Relaxed structures: PtSn2

In PtSn2, every Sn atom was replaced by Mg, Al, Ga or Cd. Each began in the structure of PtSn2, and the atoms and the lattice relaxed within its symmetry.

PtMg2 (Fm-3m), relaxed in PBEsol (VASP):
{"group": "Fm-3m", "cell": {"a": 6.216}, "sites": [["Mg", "8c", 0.25, 0.25, 0.25], ["Pt", "4a", 0, 0, 0]]}

PtGa2 (Fm-3m), held on the lattice of PtSn2, relaxed in PBEsol (VASP):
{"group": "Fm-3m", "cell": {"a": 6.457}, "sites": [["Ga", "8c", 0.25, 0.25, 0.25], ["Pt", "4a", 0, 0, 0]]}
